Cubic TaIrCuIn from first principles

This crystal was modelled from ZrIrCuIn (F-43m) by replacing Zr by Ta.

Method
r2SCAN: meta-GGA DFT (VASP), gave the structure
HSE06: hybrid DFT (VASP), at the r2SCAN geometry
PBEsol: plane-wave DFT (VASP), relaxed for itself

Computing times, on virtual CPUs of a shared Intel Xeon server
Method | k-points | One run
r2SCAN (VASP) | 11×11×11 | not given
r2SCAN (GPAW) | 11×11×11 | 2 min on 2 CPUs
PBEsol (VASP) | 11×11×11 | not given
SCAN (GPAW) | 11×11×11 | 2.2 min on 2 CPUs
HSE06 (VASP) | 10×10×10 | not given
RPA@r2SCAN (VASP) | n/a | not given
One run is the wall time to compute the 4-atom cell from scratch, at fixed geometry with those k-points, plus any analysis of its bands, orbitals and charges, which differs between methods. HSE06 (VASP) takes its exact exchange from every second k-point along each axis. The RPA's time for a cell covers about twenty starts of its program, on the primitive cell and several k-meshes, which count as one run.

Spin-orbit coupling is left out of the properties listed below, though the crystal holds Ir.

Structure
The crystal is cubic (F-43m). Its primitive cell in JSON:
{"lattice_angstrom": [[0.0, 3.1707, 3.1707], [3.1707, 0.0, 3.1707], [3.1707, 3.1707, 0.0]], "species": ["Cu", "Ta", "In", "Ir"], "fractional": [[0.25, 0.25, 0.25], [0.0, 0.0, 0.0], [0.5, 0.5, 0.5], [0.75, 0.75, 0.75]]}

Stability
At 0 K, PBEsol finds almost no stiffness against one strain, though local-orbital vdW-DF-C09 in the program SIESTA finds no imaginary vibration at the zone centre. The RPA's numerical error is about 5 meV per atom in a crystal with a clear gap and 15 in one without, or at times three times that, so it doesn't resolve smaller differences. In RPA@r2SCAN (VASP), at the r2SCAN geometry, this crystal's formation energy from the elements is −0.263 eV/atom.

Properties
Property | Method and value
Band gap (eV) | r2SCAN gives 0.36, HSE06 gives 0.72, PBEsol gives 0.29
Formation energy (eV/atom) | r2SCAN gives −0.253, PBEsol gives −0.187
Volume per atom (Å³) | r2SCAN gives 15.94, PBEsol gives 15.69
Bulk modulus (GPa) | r2SCAN gives 209
Harmonic-mean electron mass (m_e) | r2SCAN gives 1.149
Harmonic-mean hole mass (m_e) | r2SCAN gives 0.73

In r2SCAN the gap is indirect; the valence edge is mainly Ir d and Ta d; the conduction edge is mainly Ir d.